Relaxed structures from a DFT study of vanadium (V, which isn't a vacancy) on Ga's site in GaP (F-43m)

They can include metastable forms and reference structures, such as a clean host or a free molecule. Learned potentials proposed many of the starting structures, and made any amorphous part.

A periodic cell (Ga26P27V, charge +2), relaxed in r2SCAN:
54
Lattice="-8.178 0 8.178 0 8.178 8.178 -8.178 8.178 0" pbc="T T T"
Ga -5.42 5.429 0.042
Ga -2.751 2.76 0.058
Ga -5.449 2.742 2.731
Ga -0.051 2.759 2.748
Ga -2.735 5.454 2.735
Ga -5.435 8.148 2.742
Ga -2.755 0.057 2.756
Ga -8.14 5.429 2.757
P -4.088 4.089 4.091
P -6.817 6.819 4.102
P -9.535 9.538 4.105
Ga -5.422 0.057 5.423
Ga -2.728 2.74 5.447
Ga -8.128 2.759 5.429
Ga -0.042 5.428 5.419
Ga -5.445 5.455 5.442
Ga -2.744 8.144 5.433
Ga -10.894 5.464 5.462
Ga -8.176 8.179 5.466
Ga -5.46 10.9 5.461
P -6.818 4.108 6.818
P -9.539 6.82 6.818
P -4.104 6.82 6.818
P -12.249 9.538 6.818
P -6.816 9.543 6.816
P -9.536 12.256 6.82
Ga -5.427 2.76 8.121
Ga -2.759 5.429 8.132
Ga -8.177 5.472 8.177
Ga -10.89 8.181 8.18
Ga -5.468 8.18 8.177
Ga -8.177 10.895 8.178
V -8.168 16.285 8.188
P -9.535 4.111 9.539
P -12.252 6.819 9.539
P -6.817 6.819 9.541
P -15.057 9.514 9.468
P -9.538 9.543 9.54
P -4.106 9.537 9.54
P -6.819 12.257 9.538
P -9.552 15.006 9.54
P -12.272 12.26 9.554
Ga -5.461 5.464 10.893
Ga -8.179 8.182 10.89
Ga -10.896 10.898 10.895
P -9.536 6.819 12.253
P -6.818 9.539 12.254
P -12.266 9.562 12.269
P -14.978 12.261 12.261
P -9.557 12.259 12.274
P -12.266 14.982 12.268
P -12.258 12.259 14.98
P -14.988 15.006 14.988
P -9.461 9.493 15.083

A periodic cell (Ga26P27V, charge -2, atomic moments summing to 1.8 μB), relaxed in r2SCAN:
54
Lattice="-8.178 0 8.178 0 8.178 8.178 -8.178 8.178 0" pbc="T T T"
P -4.087 4.08 4.093
P -6.814 6.805 4.08
P -9.544 9.531 4.077
Ga -8.175 8.177 5.441
Ga -10.907 10.88 5.45
Ga -5.452 5.455 5.456
Ga -8.149 13.639 5.496
P -6.812 4.081 6.814
P -9.542 6.814 6.813
P -4.075 6.804 6.82
P -12.281 9.531 6.811
P -6.806 9.536 6.813
P -9.543 12.25 6.811
V -8.2 0.151 8.157
Ga -8.177 5.448 8.177
Ga -10.916 8.177 8.18
Ga -5.438 8.176 8.18
Ga -13.62 10.898 8.198
Ga -8.173 10.905 8.181
Ga -10.859 13.637 8.208
Ga -5.492 13.636 8.151
P -9.424 15.019 9.434
P -9.54 4.084 9.544
P -12.278 6.804 9.54
P -6.812 6.813 9.546
P -9.544 9.537 9.548
P -4.071 9.53 9.547
P -12.261 12.279 9.549
P -14.955 9.55 9.585
P -6.803 12.25 9.555
Ga -10.845 16.272 10.85
Ga -10.902 5.453 10.903
Ga -13.624 8.19 10.91
Ga -8.177 8.179 10.918
Ga -16.338 10.901 10.917
Ga -10.91 10.908 10.916
Ga -5.443 10.875 10.912
Ga -13.615 13.634 10.92
Ga -8.203 13.639 10.865
P -9.535 6.802 12.278
P -12.265 9.535 12.27
P -6.808 9.532 12.285
P -14.986 12.282 12.274
P -9.548 12.289 12.258
P -12.266 15.026 12.267
Ga -10.908 8.182 13.622
Ga -13.619 10.91 13.623
Ga -8.195 10.913 13.608
Ga -10.918 13.635 13.615
Ga -13.685 16.272 13.687
P -9.609 9.594 14.92
P -12.273 12.287 14.986
P -15.101 15.019 15.11
Ga -10.924 10.912 16.341

A periodic cell (Ga26P27V, charge -2, atomic moments summing to 2.8 μB), relaxed in r2SCAN:
54
Lattice="-8.178 0 8.178 0 8.178 8.178 -8.178 8.178 0" pbc="T T T"
P -4.087 4.085 4.089
P -6.814 6.807 4.078
P -9.535 9.547 4.079
Ga -8.173 8.178 5.439
Ga -5.454 5.457 5.456
Ga -10.901 10.899 5.456
P -6.813 4.086 6.817
P -9.541 6.818 6.815
P -4.074 6.807 6.815
P -12.279 9.546 6.821
P -6.806 9.54 6.809
P -9.541 12.268 6.815
V -8.175 0.046 8.18
Ga -8.178 5.45 8.179
Ga -10.918 8.178 8.183
Ga -5.436 8.18 8.174
Ga -13.647 10.903 8.218
Ga -8.178 10.906 8.178
Ga -10.882 13.636 8.208
P -9.54 4.084 9.543
P -12.281 6.807 9.541
P -6.812 6.82 9.542
P -9.548 9.54 9.549
P -4.074 9.547 9.538
P -12.27 12.269 9.544
P -6.814 12.268 9.542
P -9.513 14.984 9.518
P -14.97 9.551 9.569
Ga -10.901 5.458 10.899
Ga -13.643 8.204 10.894
Ga -8.182 8.178 10.917
Ga -16.318 10.904 10.889
Ga -10.919 10.909 10.921
Ga -5.455 10.9 10.9
Ga -13.627 13.622 10.907
Ga -8.207 13.636 10.886
Ga -10.876 16.329 10.88
P -9.542 6.808 12.28
P -12.266 9.534 12.268
P -6.819 9.547 12.279
P -14.988 12.269 12.264
P -9.544 12.267 12.271
P -12.266 15.002 12.268
Ga -10.891 8.207 13.64
Ga -13.613 10.909 13.614
Ga -8.215 10.905 13.648
Ga -16.329 13.635 13.647
Ga -10.907 13.62 13.627
Ga -13.656 16.329 13.655
P -9.562 9.55 14.967
P -12.263 12.267 14.991
P -15.021 14.983 15.015
Ga -10.884 10.904 16.316
Ga -13.652 13.637 16.325

A periodic cell (Ga26P27V, charge -4), relaxed in r2SCAN:
54
Lattice="-8.178 0 8.178 0 8.178 8.178 -8.178 8.178 0" pbc="T T T"
Ga -2.721 5.445 2.727
P -4.087 4.062 4.093
P -6.813 6.791 4.067
P -9.548 9.523 4.072
Ga -8.178 8.159 5.425
Ga -5.45 5.444 5.463
Ga -2.708 8.101 5.467
Ga -10.9 10.871 5.464
P -6.803 4.067 6.812
P -9.548 6.79 6.809
P -4.071 6.762 6.841
P -12.291 9.521 6.811
P -6.808 9.515 6.812
P -9.544 12.245 6.813
Ga -8.18 5.423 8.177
Ga -10.934 8.158 8.178
Ga -5.426 8.16 8.178
Ga -13.67 10.831 8.249
Ga -8.175 10.901 8.182
Ga -10.816 13.645 8.274
P -9.35 15.123 9.365
P -12.294 6.793 9.543
P -6.811 6.795 9.545
P -15.094 9.389 9.451
P -9.546 9.515 9.548
P -4.065 9.528 9.541
P -12.273 12.246 9.534
P -6.806 12.257 9.547
P -9.545 4.067 9.554
Ga -8.236 13.679 10.82
Ga -10.822 16.245 10.829
Ga -13.669 8.224 10.871
Ga -8.179 8.162 10.929
Ga -16.29 10.834 10.873
Ga -10.924 10.892 10.926
Ga -5.452 10.865 10.9
Ga -13.609 13.597 10.923
P -9.556 12.3 12.227
P -9.516 6.762 12.281
P -12.266 9.501 12.265
P -6.813 9.53 12.287
P -14.993 12.246 12.261
P -12.284 15.033 12.256
Ga -13.606 10.89 13.61
Ga -8.193 10.931 13.59
Ga -10.939 13.62 13.596
Ga -16.264 13.642 13.714
Ga -13.717 16.244 13.716
P -9.696 9.659 14.827
P -12.305 12.298 14.981
P -15.186 15.125 15.184
V -8.347 8.401 16.195
Ga -10.938 10.929 16.335
Ga -13.718 13.685 16.29

A periodic cell (Ga26P27V, charge -4, atomic moments summing to 2 μB), relaxed in r2SCAN:
54
Lattice="-8.178 0 8.178 0 8.178 8.178 -8.178 8.178 0" pbc="T T T"
P -4.086 4.081 4.089
P -6.82 6.804 4.076
P -9.539 9.536 4.08
Ga -8.169 8.175 5.443
Ga -5.453 5.464 5.463
Ga -10.908 10.881 5.46
Ga -8.147 13.622 5.487
P -6.807 4.088 6.817
P -9.55 6.817 6.82
P -4.06 6.799 6.826
P -12.293 9.544 6.817
P -6.799 9.539 6.81
P -9.542 12.253 6.815
V -8.185 0.138 8.145
Ga -5.507 13.633 8.134
Ga -8.175 5.449 8.182
Ga -10.93 8.177 8.185
Ga -5.429 8.176 8.177
Ga -13.648 10.9 8.234
Ga -8.174 10.899 8.184
Ga -10.838 13.635 8.23
P -9.546 4.083 9.547
P -12.295 6.804 9.53
P -6.805 6.823 9.538
P -4.055 9.536 9.541
P -12.266 12.28 9.546
P -6.806 12.257 9.547
P -9.424 15.015 9.457
P -9.552 9.537 9.552
P -14.983 9.559 9.587
Ga -10.909 5.462 10.897
Ga -13.661 8.205 10.897
Ga -8.176 8.178 10.924
Ga -16.322 10.899 10.909
Ga -10.921 10.913 10.928
Ga -5.441 10.874 10.904
Ga -13.616 13.626 10.917
Ga -8.209 13.63 10.865
Ga -10.833 16.28 10.855
P -9.54 6.798 12.283
P -12.27 9.529 12.26
P -6.807 9.54 12.289
P -14.981 12.287 12.258
P -9.546 12.288 12.261
P -12.264 15.031 12.266
Ga -10.888 8.197 13.637
Ga -13.616 10.909 13.611
Ga -8.206 10.915 13.631
Ga -10.917 13.623 13.622
Ga -13.683 16.273 13.688
P -9.587 9.587 14.923
P -12.271 12.281 14.984
P -15.097 14.987 15.062
Ga -10.895 10.903 16.314

A periodic cell (Ga26P27V, charge -3, atomic moments summing to 2.3 μB), relaxed in r2SCAN:
54
Lattice="-8.178 0 8.178 0 8.178 8.178 -8.178 8.178 0" pbc="T T T"
P -4.087 4.074 4.091
P -6.818 6.799 4.068
P -9.534 9.536 4.06
Ga -8.173 8.177 5.431
Ga -10.914 10.857 5.445
Ga -5.451 5.46 5.455
Ga -8.146 13.623 5.502
P -6.811 4.09 6.813
P -9.546 6.819 6.809
P -4.064 6.802 6.82
P -12.3 9.535 6.822
P -6.801 9.537 6.807
P -9.552 12.238 6.804
Ga -5.504 13.624 8.142
V -8.181 0.147 8.174
Ga -8.178 5.452 8.177
Ga -10.926 8.176 8.181
Ga -5.427 8.177 8.178
Ga -13.632 10.914 8.218
Ga -8.176 10.901 8.18
Ga -10.852 13.623 8.211
P -9.41 14.995 9.412
P -9.542 4.091 9.544
P -12.289 6.8 9.537
P -6.809 6.818 9.547
P -4.052 9.535 9.538
P -9.55 9.538 9.553
P -14.96 9.581 9.583
P -6.8 12.239 9.556
P -12.263 12.291 9.555
Ga -10.82 16.257 10.826
Ga -10.903 5.46 10.903
Ga -13.646 8.204 10.891
Ga -8.179 8.178 10.926
Ga -16.319 10.917 10.907
Ga -10.92 10.914 10.923
Ga -5.44 10.855 10.913
Ga -13.606 13.639 10.929
Ga -8.212 13.623 10.853
P -9.536 6.8 12.289
P -12.269 9.535 12.265
P -6.817 9.536 12.3
P -14.977 12.292 12.272
P -9.553 12.293 12.261
P -12.266 15.055 12.267
Ga -10.891 8.204 13.639
Ga -13.611 10.914 13.614
Ga -8.215 10.916 13.628
Ga -10.929 13.637 13.605
Ga -13.71 16.256 13.71
P -9.581 9.586 14.946
P -12.271 12.292 14.982
P -15.124 14.995 15.12
Ga -10.901 10.915 16.317

A periodic cell (Ga26P27V, charge -3, atomic moments summing to 3.1 μB), relaxed in r2SCAN:
54
Lattice="-8.178 0 8.178 0 8.178 8.178 -8.178 8.178 0" pbc="T T T"
P -4.089 4.093 4.09
P -6.816 6.814 4.072
P -9.545 9.542 4.083
Ga -8.175 8.177 5.442
Ga -5.464 5.463 5.462
Ga -10.9 10.907 5.461
P -6.818 4.071 6.812
P -9.544 6.809 6.815
P -4.072 6.814 6.813
P -12.279 9.541 6.813
P -6.808 9.551 6.81
P -9.546 12.288 6.814
V -8.162 0.013 8.177
Ga -8.179 5.439 8.178
Ga -10.918 8.178 8.182
Ga -5.44 8.178 8.175
Ga -13.652 10.88 8.221
Ga -8.177 10.926 8.178
Ga -10.882 13.651 8.224
P -9.538 4.067 9.546
P -12.283 6.812 9.543
P -6.816 6.81 9.54
P -14.988 9.535 9.55
P -4.078 9.542 9.545
P -9.547 9.551 9.547
P -12.277 12.272 9.541
P -6.812 12.289 9.544
P -9.529 15.011 9.53
Ga -10.893 5.461 10.894
Ga -13.649 8.23 10.886
Ga -8.182 8.177 10.915
Ga -16.306 10.875 10.895
Ga -10.925 10.918 10.924
Ga -5.459 10.908 10.896
Ga -13.625 13.621 10.91
Ga -8.226 13.652 10.881
Ga -10.886 16.316 10.89
P -9.539 6.812 12.285
P -12.264 9.537 12.269
P -6.81 9.54 12.275
P -14.989 12.272 12.259
P -9.543 12.268 12.276
P -12.267 14.984 12.263
Ga -13.608 10.918 13.611
Ga -8.228 10.873 13.646
Ga -10.913 13.618 13.622
Ga -13.646 16.315 13.643
Ga -10.881 8.233 13.652
Ga -16.309 13.647 13.654
P -9.537 9.529 14.995
P -12.255 12.267 14.995
P -14.995 14.999 14.997
Ga -10.882 10.876 16.31
Ga -13.65 13.647 16.311

A periodic cell (Ga26P27V, charge -1, atomic moments summing to 2.3 μB), relaxed in r2SCAN:
54
Lattice="-8.178 0 8.178 0 8.178 8.178 -8.178 8.178 0" pbc="T T T"
P -4.086 4.085 4.091
P -6.808 6.809 4.089
P -9.54 9.539 4.091
Ga -8.173 8.176 5.449
Ga -5.456 5.448 5.457
Ga -10.899 10.905 5.457
P -6.814 4.075 6.818
P -9.538 6.813 6.818
P -4.086 6.807 6.813
P -12.265 9.538 6.816
P -6.814 9.541 6.817
P -9.539 12.276 6.815
V -8.201 0.084 8.158
Ga -8.178 5.444 8.178
Ga -10.908 8.176 8.183
Ga -5.446 8.177 8.174
Ga -13.63 10.892 8.199
Ga -8.177 10.915 8.179
Ga -10.892 13.646 8.2
P -9.538 4.074 9.542
P -12.266 6.809 9.548
P -6.814 6.813 9.54
P -9.538 9.541 9.542
P -4.088 9.538 9.544
P -12.265 12.265 9.543
P -6.812 12.274 9.544
P -9.514 15.003 9.531
P -14.952 9.522 9.582
Ga -10.898 5.449 10.9
Ga -13.614 8.187 10.921
Ga -8.181 8.176 10.908
Ga -16.334 10.891 10.904
Ga -10.907 10.904 10.911
Ga -5.454 10.905 10.902
Ga -13.629 13.626 10.905
Ga -8.195 13.642 10.9
Ga -10.891 16.34 10.894
P -9.542 6.808 12.27
P -12.265 9.542 12.269
P -6.812 9.538 12.267
P -14.99 12.264 12.269
P -9.544 12.268 12.265
P -12.266 14.994 12.268
Ga -10.921 8.183 13.613
Ga -13.622 10.904 13.627
Ga -8.193 10.905 13.619
Ga -16.332 13.646 13.641
Ga -10.904 13.626 13.63
Ga -13.641 16.34 13.643
P -9.607 9.568 14.924
P -12.268 12.269 14.991
P -15.004 15.005 15.021
Ga -10.914 10.905 16.341
Ga -13.636 13.643 16.34

A periodic cell (Ga26P27V, charge +1, atomic moments summing to 1 μB), relaxed in r2SCAN:
54
Lattice="-8.178 0 8.178 0 8.178 8.178 -8.178 8.178 0" pbc="T T T"
Ga -2.723 2.741 0.027
Ga -5.417 5.428 0.029
Ga -2.753 0.041 2.749
Ga -5.452 2.739 2.732
Ga -0.026 2.743 2.736
Ga -8.159 5.447 2.738
Ga -2.726 5.458 2.733
Ga -5.438 8.164 2.74
P -4.087 4.093 4.089
P -6.82 6.821 4.096
P -9.538 9.543 4.097
Ga -5.427 0.039 5.429
Ga -8.153 2.74 5.443
Ga -2.726 2.738 5.447
Ga -0.021 5.446 5.437
Ga -5.453 5.456 5.443
Ga -2.737 8.164 5.441
Ga -10.898 5.458 5.461
Ga -8.179 8.184 5.46
Ga -5.452 10.902 5.458
P -6.82 4.104 6.812
P -9.539 6.819 6.817
P -4.104 6.818 6.812
P -12.26 9.547 6.818
P -6.814 9.544 6.817
P -9.537 12.262 6.816
Ga -2.761 5.43 8.145
Ga -5.452 2.746 8.15
Ga -8.178 5.465 8.179
Ga -10.898 8.184 8.176
Ga -5.457 8.184 8.179
Ga -8.178 10.901 8.178
V -8.167 16.284 8.188
P -9.537 4.103 9.545
P -12.252 6.819 9.543
P -6.814 6.82 9.539
P -15.011 9.521 9.503
P -9.541 9.543 9.54
P -4.097 9.549 9.541
P -12.276 12.258 9.546
P -6.817 12.262 9.54
P -9.59 14.996 9.535
Ga -5.459 5.459 10.896
Ga -8.178 8.183 10.894
Ga -10.902 10.903 10.898
P -9.535 6.822 12.26
P -6.817 9.542 12.259
P -12.263 9.555 12.268
P -14.981 12.262 12.267
P -9.551 12.263 12.269
P -12.266 14.982 12.268
P -9.513 9.506 15.045
P -12.254 12.256 14.988
P -14.949 14.99 14.996

A periodic cell (Ga63P64V, atomic moments summing to 1.8 μB), relaxed in r2SCAN:
128
Lattice="-10.904 0 10.904 0 10.904 10.904 -10.904 10.904 0" pbc="T T T"
Ga -2.724 2.727 0.002
Ga -5.446 5.447 0.004
Ga -2.729 0 2.728
Ga -5.45 2.725 2.723
Ga -0.002 2.727 2.726
Ga -2.726 5.452 2.726
Ga -5.453 8.179 2.727
P -4.09 4.089 4.089
P -6.817 6.815 4.089
P -9.541 9.541 4.083
P -12.266 12.263 4.089
Ga -2.724 2.726 5.449
Ga -0.004 5.448 5.447
Ga -8.18 8.182 5.449
Ga -5.452 0.003 5.452
Ga -8.179 2.728 5.452
Ga -10.902 5.447 5.458
Ga -5.453 5.454 5.452
Ga -13.628 8.178 5.452
Ga -2.727 8.178 5.453
Ga -10.902 10.901 5.451
Ga -5.451 10.902 5.453
Ga -8.178 13.629 5.451
P -6.816 4.091 6.816
P -9.539 6.816 6.814
P -4.09 6.815 6.818
P -12.268 9.541 6.816
P -6.816 9.54 6.815
P -14.992 12.269 6.814
P -9.542 12.266 6.814
P -12.269 14.993 6.815
Ga -8.177 0 8.177
Ga -10.906 2.723 8.181
Ga -5.452 2.728 8.178
Ga -13.629 5.451 8.178
Ga -8.181 5.453 8.18
Ga -2.723 5.455 8.181
Ga -16.357 8.178 8.181
Ga -10.904 8.178 8.177
Ga -5.45 8.183 8.18
Ga -13.631 10.905 8.178
Ga -8.178 10.905 8.178
Ga -10.904 13.631 8.177
Ga -5.451 13.63 8.177
Ga -8.179 16.357 8.179
P -9.539 4.084 9.541
P -12.267 6.815 9.541
P -6.814 6.816 9.538
P -14.994 9.543 9.543
P -9.541 9.541 9.54
P -4.085 9.541 9.543
P -17.719 12.268 9.539
P -12.267 12.268 9.541
P -6.814 12.267 9.542
P -14.992 14.994 9.54
P -9.542 14.993 9.542
P -12.266 17.723 9.544
Ga -5.457 5.448 10.901
Ga -10.901 5.452 10.902
Ga -13.631 8.178 10.904
Ga -8.178 8.178 10.903
Ga -16.362 10.903 10.905
Ga -10.904 10.904 10.904
Ga -5.452 10.901 10.904
Ga -19.083 13.626 10.906
Ga -13.631 13.631 10.904
Ga -8.178 13.631 10.904
Ga -10.903 16.359 10.905
Ga -13.637 19.076 10.909
V -10.904 21.796 10.904
P -12.266 4.092 12.267
P -14.993 6.816 12.27
P -9.541 6.815 12.267
P -17.722 9.536 12.267
P -12.268 9.541 12.268
P -6.817 9.541 12.268
P -20.446 12.266 12.272
P -14.995 12.266 12.265
P -9.541 12.268 12.267
P -4.088 12.264 12.266
P -17.72 14.99 12.267
P -12.266 14.993 12.266
P -6.816 14.993 12.27
P -15.001 17.709 12.265
P -9.543 17.725 12.267
P -12.273 20.438 12.272
Ga -8.179 5.451 13.63
Ga -10.905 8.178 13.631
Ga -5.452 8.178 13.628
Ga -19.075 10.909 13.633
Ga -13.631 10.906 13.631
Ga -8.178 10.906 13.631
Ga -16.357 13.628 13.63
Ga -10.904 13.631 13.631
Ga -13.629 16.356 13.63
Ga -8.181 16.36 13.627
Ga -10.91 19.076 13.638
P -12.269 6.816 14.994
P -14.993 9.54 14.993
P -9.542 9.542 14.994
P -17.715 12.266 14.997
P -12.266 12.267 14.995
P -6.814 12.27 14.993
P -20.446 14.991 14.993
P -14.993 14.992 14.992
P -9.54 14.994 14.993
P -17.72 17.72 14.993
P -12.265 17.709 15.002
P -14.996 20.445 14.997
Ga -8.18 8.178 16.357
Ga -10.903 10.904 16.36
Ga -13.631 13.629 16.357
Ga -16.356 16.357 16.356
P -12.266 9.537 17.719
P -14.994 12.266 17.717
P -9.539 12.268 17.721
P -17.72 14.993 17.72
P -12.267 14.989 17.722
P -20.447 17.71 17.712
P -14.993 17.72 17.72
P -17.716 20.446 17.717
Ga -13.633 10.905 19.076
Ga -21.805 19.075 19.075
P -12.273 12.265 20.445
P -14.991 14.99 20.446
P -17.71 17.708 20.448
P -20.44 20.436 20.44
Ga -19.074 19.074 21.803

A periodic cell (Ga63P64V, charge -1, atomic moments summing to 2.3 μB), relaxed in r2SCAN:
128
Lattice="-10.904 0 10.904 0 10.904 10.904 -10.904 10.904 0" pbc="T T T"
P -4.088 4.089 4.088
P -6.815 6.817 4.088
P -9.535 9.538 4.088
P -12.269 12.267 4.085
Ga -10.902 10.904 5.441
Ga -13.626 13.627 5.449
Ga -5.452 5.455 5.452
Ga -8.182 8.181 5.453
P -6.815 4.089 6.815
P -9.542 6.809 6.816
P -4.087 6.817 6.816
P -12.265 9.542 6.813
P -6.811 9.541 6.813
P -14.995 12.266 6.813
P -9.543 12.266 6.814
P -12.267 14.996 6.814
Ga -8.184 5.445 8.185
Ga -10.904 8.177 8.176
Ga -5.451 8.182 8.184
Ga -13.632 10.903 8.176
Ga -8.175 10.906 8.175
Ga -16.359 13.627 8.182
Ga -10.902 13.634 8.176
Ga -13.623 16.364 8.185
P -9.541 4.074 9.544
P -12.265 6.814 9.543
P -6.814 6.81 9.543
P -14.994 9.543 9.543
P -9.541 9.541 9.541
P -4.085 9.539 9.54
P -17.723 12.267 9.539
P -12.268 12.268 9.54
P -6.814 12.266 9.543
P -14.994 14.996 9.541
P -9.543 14.997 9.543
P -12.267 17.732 9.541
V -10.947 0.117 10.863
Ga -10.905 5.441 10.903
Ga -13.632 8.177 10.903
Ga -8.177 8.177 10.904
Ga -16.367 10.904 10.906
Ga -10.904 10.906 10.904
Ga -5.442 10.905 10.902
Ga -19.087 13.612 10.93
Ga -13.631 13.634 10.906
Ga -8.177 13.634 10.902
Ga -16.353 16.358 10.913
Ga -10.903 16.373 10.905
Ga -13.609 19.107 10.93
P -12.263 4.074 12.267
P -14.993 6.809 12.266
P -9.543 6.813 12.265
P -17.72 9.539 12.272
P -12.267 9.541 12.267
P -6.813 9.542 12.265
P -20.403 12.244 12.31
P -14.994 12.266 12.265
P -9.54 12.268 12.268
P -4.084 12.266 12.27
P -17.716 14.995 12.267
P -12.265 14.997 12.265
P -6.812 14.995 12.267
P -14.991 17.721 12.265
P -9.538 17.728 12.27
P -12.23 20.461 12.255
Ga -13.623 5.445 13.624
Ga -16.355 8.182 13.625
Ga -10.904 8.177 13.631
Ga -13.633 10.906 13.633
Ga -8.176 10.903 13.631
Ga -21.782 13.613 13.626
Ga -16.358 13.63 13.634
Ga -10.905 13.634 13.631
Ga -5.449 13.626 13.626
Ga -19.082 16.354 13.63
Ga -13.63 16.362 13.632
Ga -8.183 16.36 13.625
Ga -16.354 19.081 13.63
Ga -10.92 19.097 13.621
Ga -13.611 21.783 13.614
Ga -19.061 10.915 13.651
P -12.265 6.81 14.994
P -14.995 9.542 14.997
P -9.542 9.542 14.994
P -17.702 12.27 15.009
P -12.265 12.266 14.994
P -6.813 12.266 14.995
P -20.445 14.995 14.997
P -14.991 14.995 14.991
P -9.541 14.995 14.996
P -17.719 17.718 14.993
P -12.265 17.718 14.995
P -14.993 20.446 14.993
Ga -13.624 8.182 16.357
Ga -16.359 10.916 16.353
Ga -10.906 10.905 16.365
Ga -19.078 13.63 16.354
Ga -13.632 13.631 16.358
Ga -8.181 13.626 16.359
Ga -21.798 16.358 16.359
Ga -16.355 16.355 16.356
Ga -10.914 16.361 16.351
Ga -19.082 19.081 16.358
Ga -13.629 19.079 16.353
Ga -16.356 21.801 16.356
P -12.268 9.54 17.723
P -15.014 12.271 17.697
P -9.537 12.266 17.723
P -17.721 14.995 17.721
P -12.267 15.004 17.707
P -20.447 17.722 17.721
P -14.992 17.719 17.72
P -17.719 20.446 17.719
Ga -13.661 10.911 19.051
Ga -16.354 13.631 19.079
Ga -10.919 13.635 19.068
Ga -19.08 16.362 19.082
Ga -13.63 16.354 19.081
Ga -21.782 19.107 19.102
Ga -16.358 19.079 19.082
Ga -19.099 21.783 19.101
P -12.36 12.317 20.35
P -15.004 15.004 20.444
P -17.717 17.719 20.447
P -20.459 20.462 20.481
Ga -13.643 13.635 21.792
Ga -16.361 16.361 21.798
Ga -19.092 19.098 21.791

A periodic cell (Ga63P64V, charge +1, atomic moments summing to 1.1 μB), relaxed in r2SCAN:
128
Lattice="-10.904 0 10.904 0 10.904 10.904 -10.904 10.904 0" pbc="T T T"
Ga -2.729 2.731 0.004
Ga -8.17 8.171 0.003
Ga -2.736 0.005 2.734
Ga -5.453 2.729 2.726
Ga -0.006 2.732 2.73
Ga -8.178 5.453 2.727
Ga -2.727 5.453 2.726
Ga -10.902 8.171 2.733
Ga -5.452 8.18 2.727
P -4.088 4.087 4.089
P -6.815 6.811 4.089
P -9.54 9.537 4.088
P -12.268 12.265 4.09
Ga -10.904 10.906 5.448
Ga -5.452 0 5.451
Ga -8.178 2.728 5.451
Ga -2.726 2.728 5.452
Ga -10.904 5.453 5.453
Ga -5.452 5.452 5.452
Ga -13.63 8.18 5.452
Ga -8.178 8.18 5.451
Ga -2.727 8.18 5.452
Ga -8.178 13.631 5.453
P -6.815 4.087 6.815
P -9.541 6.812 6.814
P -4.089 6.811 6.815
P -12.267 9.539 6.814
P -6.815 9.539 6.814
P -14.993 12.264 6.814
P -9.542 12.262 6.814
P -12.266 14.99 6.814
Ga -8.168 0.004 8.168
Ga -10.899 2.732 8.173
Ga -5.451 2.729 8.177
Ga -13.63 5.456 8.177
Ga -8.178 5.453 8.177
Ga -2.726 5.453 8.177
Ga -16.355 8.18 8.177
Ga -10.904 8.18 8.177
Ga -5.453 8.18 8.176
Ga -0.003 8.17 8.169
Ga -13.631 10.906 8.177
Ga -8.178 10.905 8.177
Ga -10.904 13.632 8.178
Ga -5.454 13.631 8.177
Ga -8.18 16.356 8.179
P -9.541 4.089 9.54
P -12.266 6.812 9.541
P -6.814 6.812 9.541
P -14.994 9.539 9.541
P -9.54 9.537 9.541
P -4.091 9.537 9.539
P -17.717 12.266 9.539
P -12.267 12.264 9.541
P -6.815 12.262 9.542
P -14.994 14.99 9.541
P -9.542 14.99 9.542
P -12.268 17.715 9.539
Ga -8.175 2.731 10.898
Ga -16.353 5.452 10.903
Ga -10.904 5.452 10.904
Ga -5.455 5.452 10.904
Ga -13.631 8.18 10.903
Ga -8.177 8.179 10.904
Ga -2.735 8.17 10.899
Ga -16.359 10.907 10.903
Ga -10.904 10.905 10.904
Ga -5.45 10.906 10.904
Ga -13.63 13.632 10.904
Ga -8.178 13.632 10.903
Ga -10.904 16.361 10.903
V -10.901 21.779 10.905
P -12.267 4.089 12.267
P -14.994 6.812 12.266
P -9.541 6.812 12.266
P -17.718 9.537 12.268
P -12.267 9.538 12.267
P -6.814 9.538 12.266
P -20.446 12.258 12.262
P -14.993 12.262 12.266
P -9.541 12.264 12.267
P -4.091 12.266 12.268
P -17.72 14.988 12.269
P -12.265 14.991 12.265
P -6.815 14.99 12.266
P -14.997 17.712 12.268
P -9.539 17.715 12.268
P -12.284 20.438 12.276
Ga -8.178 5.455 13.63
Ga -10.904 8.18 13.63
Ga -5.453 8.179 13.63
Ga -19.076 10.908 13.635
Ga -13.63 10.905 13.63
Ga -8.177 10.906 13.631
Ga -16.354 13.631 13.63
Ga -10.905 13.632 13.629
Ga -13.629 16.356 13.628
P -12.267 6.813 14.992
P -14.994 9.539 14.994
P -9.541 9.538 14.993
P -17.716 12.267 14.995
P -12.266 12.262 14.993
P -6.815 12.265 14.993
P -20.443 14.988 14.992
P -14.993 14.992 14.992
P -9.542 14.989 14.994
P -17.719 17.716 14.993
P -12.269 17.712 14.997
P -14.997 20.442 14.996
Ga -10.905 5.453 16.353
Ga -8.178 8.179 16.355
Ga -16.356 10.909 16.356
Ga -10.904 10.905 16.358
Ga -13.63 13.631 16.354
Ga -16.356 16.358 16.355
P -12.268 9.537 17.718
P -14.994 12.267 17.718
P -9.54 12.265 17.718
P -17.72 14.992 17.719
P -12.27 14.988 17.72
P -20.443 17.712 17.714
P -14.993 17.717 17.718
P -17.715 20.442 17.715
Ga -13.635 10.906 19.077
P -14.991 14.988 20.442
P -17.715 17.712 20.443
P -20.43 20.438 20.432
P -12.264 12.255 20.451
